Crystal record: Sn2Se3S (Fmm2)

This crystal was built from PbSe2 (I4/mcm) by replacing 25% of the Se by S in an ordered pattern, then replacing Pb by Sn.

We optimised the atoms and lattice with plane-wave PBEsol in our DFT code, keeping the symmetry. For comparison we relaxed it with the hybrid HSE06 (our DFT code), the machine-learned potential PET-OMAD-S and r2SCAN (our DFT code).

Computing times, on virtual CPUs of a shared AMD EPYC server
Method | k-points | One run
PBEsol (our DFT code) | 8×8×8 | 77 s on 1 CPU
r2SCAN (our DFT code) | 8×8×8 | 79 s on 1 CPU
HSE06 (our DFT code) | 8×8×8 | 2.2 min on 8 CPUs
HISS (our DFT code) | 8×8×8 | 2 min on 8 CPUs
RPA@r2SCAN (VASP) | n/a | not given
PET-OMAD-S | n/a | under 1 s on 1 CPU
One run is the wall time to compute the 6-atom cell from scratch, at fixed geometry with those k-points, plus any analysis of its bands, orbitals and charges, which differs between methods. The RPA's time for a cell covers about twenty starts of its program, on the primitive cell and several k-meshes, which count as one run.

A machine-learned potential finds that this structure, once disturbed, distorts and gains at least 26 meV per atom. The formation energy's elemental references include the S8 molecule.

Method | Formation energy (eV/atom) | Volume per atom (Å³) | Highest TO phonon at Γ (cm⁻¹)
PBEsol | −0.240 | 23.99 | 338
HSE06 | −0.172 | 24.94 | n/a
PET-OMAD-S | −0.230 | 23.90 | 335
r2SCAN | −0.192 | 25.10 | 359

It has no band gap in PBEsol. It has none in HSE06 or HISS either.

At 0 K, PBEsol finds it unstable, with imaginary vibration at the zone centre (down to 70i cm⁻¹). The RPA's numerical error is about 5 meV per atom in a crystal with a clear gap and 15 in one without, or at times three times that, so it doesn't resolve smaller differences. In RPA@r2SCAN (VASP), at the PBEsol geometry and so with some strain energy, this crystal's formation energy from the elements is −0.256 eV/atom.

The crystal is orthorhombic (Fmm2). Its primitive cell in extended XYZ format, in Å:
6
Lattice="-3.126 3.126 3.6713 3.126 -3.126 3.6713 3.1354 3.1354 -3.6713" pbc="T T T"
S 3.966 0.84 0
Se -0.756 2.37 3.671
Se 2.277 0.838 3.671
Se 0.838 2.277 0
Sn 3.108 3.108 1.836
Sn 3.108 3.108 -1.836